Computed properties of InB2Al3P6 (Cm)

This crystal was modelled from InGa2Al3As6 (Cm; itself made from GaAs by substitution) by replacing As by P, then replacing Ga by B.

How was it computed?
PBEsol: plane-wave DFT (our DFT code), gave the structure
HSE06@PBE: hybrid DFT (GPAW), at the PBEsol geometry
PET-OMat-S: machine-learned potential, relaxed for itself

Computing times, on virtual CPUs of a shared Intel Xeon (Granite Rapids) server
Method | k-points | One run
PBEsol (our DFT code) | 6×6×3 | not given
rSCAN (GPAW) | 6×6×3 | 13 min on 2 CPUs
HSE06@PBE (GPAW) | 3×3×2 | 1.9 min on 2 CPUs
PET-OMat-S | n/a | under 1 s on 1 CPU
One run is the wall time to compute the 12-atom cell from scratch, at fixed geometry with those k-points, plus any analysis of its bands, orbitals and charges, which differs between methods.

The formation energy's elemental references include orthorhombic P.

What does the calculation predict?
Band gap (eV): PBEsol gives 0.31, HSE06@PBE gives 1.13
Formation energy (eV/atom): PBEsol gives −0.269, PET-OMat-S gives −0.292
Volume per atom (Å³): PBEsol gives 17.76, PET-OMat-S gives 18.20
Bulk modulus (GPa): PBEsol gives 96, PET-OMat-S gives 92

In PBEsol the gap is direct; the valence edge is mainly P p.

What is known of its stability?
At 0 K, PBEsol finds no imaginary vibration at the zone centre.

Where are the atoms?
data_InB2Al3P6
_symmetry_space_group_name_H-M 'Cm'
_symmetry_Int_Tables_number 8
_cell_length_a 13.964
_cell_length_b 3.623
_cell_length_c 8.732
_cell_angle_alpha 90
_cell_angle_beta 105.27
_cell_angle_gamma 90
loop_
_atom_site_label
_atom_site_fract_x
_atom_site_fract_y
_atom_site_fract_z
Al1 0.7918 0 0.5503
Al2 0.0445 0 0.6128
Al3 0.1059 0 0.2306
B1 0.3903 0 0.2682
B2 0.4452 0 0.9076
P1 0.9661 0 0.3392
P2 0.2785 0 0.3752
P3 0.6507 0 0.6498
P4 0.9329 0 0.7773
P5 0.3457 0 0.035
P6 0.5777 0 0.0588
In1 0.7228 0 0.9432